Relaxed structures: SnGeSiO6

Biaxial strain was applied to SnGeSiO6 in the (0001) plane. Positive strain is tensile. The atoms and the rest of the lattice relaxed, so that the only stress is the imposed one.

SnGeSiO6 (P312), relaxed in optB88-vdW (VASP):
{"group": "P312", "cell": {"a": 4.835, "c": 4.422}, "sites": [["Ge", "1f", "2/3", "1/3", 0.5], ["O", "6l", 0.317, 0.0168, 0.7275], ["Si", "1b", 0, 0, 0.5], ["Sn", "1c", "1/3", "2/3", 0]]}

SnGeSiO6 (P312), relaxed in r2SCAN+D3(BJ)-ATM (our DFT code):
{"group": "P312", "cell": {"a": 4.755, "c": 4.388}, "sites": [["Ge", "1f", "2/3", "1/3", 0.5], ["O", "6l", 0.3195, 0.0175, 0.7262], ["Si", "1b", 0, 0, 0.5], ["Sn", "1c", "1/3", "2/3", 0]]}

SnGeSiO6 (P312), -1.5% biaxial strain in the (0001) plane, relaxed in r2SCAN (our DFT code):
{"group": "P312", "cell": {"a": 4.691, "c": 4.451}, "sites": [["Ge", "1f", "2/3", "1/3", 0.5], ["O", "6l", 0.3195, 0.0169, 0.7255], ["Si", "1b", 0, 0, 0.5], ["Sn", "1c", "1/3", "2/3", 0]]}

SnGeSiO6 (P312), -1.5% biaxial strain in the (0001) plane, relaxed in PBEsol (our DFT code):
{"group": "P312", "cell": {"a": 4.709, "c": 4.454}, "sites": [["Ge", "1f", "2/3", "1/3", 0.5], ["O", "6l", 0.319, 0.0177, 0.7267], ["Si", "1b", 0, 0, 0.5], ["Sn", "1c", "1/3", "2/3", 0]]}

SnGeSiO6 (P312), -1.5% biaxial strain in the (0001) plane, relaxed in optB88-vdW (VASP):
{"group": "P312", "cell": {"a": 4.762, "c": 4.476}, "sites": [["Ge", "1f", "2/3", "1/3", 0.5], ["O", "6l", 0.3169, 0.0162, 0.7271], ["Si", "1b", 0, 0, 0.5], ["Sn", "1c", "1/3", "2/3", 0]]}

SnGeSiO6 (P312), -1.5% biaxial strain in the (0001) plane, relaxed in HSE06 (our DFT code):
{"group": "P312", "cell": {"a": 4.679, "c": 4.449}, "sites": [["Ge", "1f", "2/3", "1/3", 0.5], ["O", "6l", 0.3195, 0.0164, 0.7251], ["Si", "1b", 0, 0, 0.5], ["Sn", "1c", "1/3", "2/3", 0]]}

SnGeSiO6 (P312), -3% biaxial strain in the (0001) plane, relaxed in r2SCAN (our DFT code):
{"group": "P312", "cell": {"a": 4.619, "c": 4.506}, "sites": [["Ge", "1f", "2/3", "1/3", 0.5], ["O", "6l", 0.3194, 0.0162, 0.725], ["Si", "1b", 0, 0, 0.5], ["Sn", "1c", "1/3", "2/3", 0]]}

SnGeSiO6 (P312), -3% biaxial strain in the (0001) plane, relaxed in PBEsol (our DFT code):
{"group": "P312", "cell": {"a": 4.637, "c": 4.51}, "sites": [["Ge", "1f", "2/3", "1/3", 0.5], ["O", "6l", 0.319, 0.0169, 0.7262], ["Si", "1b", 0, 0, 0.5], ["Sn", "1c", "1/3", "2/3", 0]]}

SnGeSiO6 (P312), -3% biaxial strain in the (0001) plane, relaxed in optB88-vdW (VASP):
{"group": "P312", "cell": {"a": 4.69, "c": 4.532}, "sites": [["Ge", "1f", "2/3", "1/3", 0.5], ["O", "6l", 0.3169, 0.0155, 0.7267], ["Si", "1b", 0, 0, 0.5], ["Sn", "1c", "1/3", "2/3", 0]]}

SnGeSiO6 (P312), -3% biaxial strain in the (0001) plane, relaxed in HSE06 (our DFT code):
{"group": "P312", "cell": {"a": 4.608, "c": 4.504}, "sites": [["Ge", "1f", "2/3", "1/3", 0.5], ["O", "6l", 0.3195, 0.0157, 0.7246], ["Si", "1b", 0, 0, 0.5], ["Sn", "1c", "1/3", "2/3", 0]]}

SnGeSiO6 (P312), -4.5% biaxial strain in the (0001) plane, relaxed in r2SCAN (our DFT code):
{"group": "P312", "cell": {"a": 4.548, "c": 4.562}, "sites": [["Ge", "1f", "2/3", "1/3", 0.5], ["O", "6l", 0.3194, 0.0152, 0.7245], ["Si", "1b", 0, 0, 0.5], ["Sn", "1c", "1/3", "2/3", 0]]}

SnGeSiO6 (P312), -4.5% biaxial strain in the (0001) plane, relaxed in PBEsol (our DFT code):
{"group": "P312", "cell": {"a": 4.565, "c": 4.567}, "sites": [["Ge", "1f", "2/3", "1/3", 0.5], ["O", "6l", 0.319, 0.0159, 0.7256], ["Si", "1b", 0, 0, 0.5], ["Sn", "1c", "1/3", "2/3", 0]]}

SnGeSiO6 (P312), -4.5% biaxial strain in the (0001) plane, relaxed in optB88-vdW (VASP):
{"group": "P312", "cell": {"a": 4.617, "c": 4.59}, "sites": [["Ge", "1f", "2/3", "1/3", 0.5], ["O", "6l", 0.3168, 0.0145, 0.7261], ["Si", "1b", 0, 0, 0.5], ["Sn", "1c", "1/3", "2/3", 0]]}

SnGeSiO6 (P312), -4.5% biaxial strain in the (0001) plane, relaxed in r2SCAN+D3(BJ)-ATM (our DFT code):
{"group": "P312", "cell": {"a": 4.541, "c": 4.553}, "sites": [["Ge", "1f", "2/3", "1/3", 0.5], ["O", "6l", 0.3194, 0.0153, 0.7247], ["Si", "1b", 0, 0, 0.5], ["Sn", "1c", "1/3", "2/3", 0]]}

SnGeSiO6 (P312), -4.5% biaxial strain in the (0001) plane, relaxed in HSE06 (our DFT code):
{"group": "P312", "cell": {"a": 4.537, "c": 4.56}, "sites": [["Ge", "1f", "2/3", "1/3", 0.5], ["O", "6l", 0.3195, 0.0147, 0.7241], ["Si", "1b", 0, 0, 0.5], ["Sn", "1c", "1/3", "2/3", 0]]}

SnGeSiO6 (P312), -4.5% biaxial strain in the (0001) plane, other dimensions held, relaxed in r2SCAN (our DFT code):
{"group": "P312", "cell": {"a": 4.548, "c": 4.398}, "sites": [["Ge", "1f", "2/3", "1/3", 0.5], ["O", "6l", 0.3193, 0.0169, 0.7285], ["Si", "1b", 0, 0, 0.5], ["Sn", "1c", "1/3", "2/3", 0]]}

SnGeSiO6 (P312), -4.5% biaxial strain in the (0001) plane, other dimensions held, relaxed in PBEsol (our DFT code):
{"group": "P312", "cell": {"a": 4.565, "c": 4.4}, "sites": [["Ge", "1f", "2/3", "1/3", 0.5], ["O", "6l", 0.3189, 0.0176, 0.7298], ["Si", "1b", 0, 0, 0.5], ["Sn", "1c", "1/3", "2/3", 0]]}

SnGeSiO6 (P312), -4.5% biaxial strain in the (0001) plane, other dimensions held, relaxed in optB88-vdW (VASP):
{"group": "P312", "cell": {"a": 4.617, "c": 4.422}, "sites": [["Ge", "1f", "2/3", "1/3", 0.5], ["O", "6l", 0.3167, 0.016, 0.7301], ["Si", "1b", 0, 0, 0.5], ["Sn", "1c", "1/3", "2/3", 0]]}

SnGeSiO6 (P312), -4.5% biaxial strain in the (0001) plane, other dimensions held, relaxed in HSE06 (our DFT code):
{"group": "P312", "cell": {"a": 4.537, "c": 4.395}, "sites": [["Ge", "1f", "2/3", "1/3", 0.5], ["O", "6l", 0.3193, 0.0164, 0.7281], ["Si", "1b", 0, 0, 0.5], ["Sn", "1c", "1/3", "2/3", 0]]}
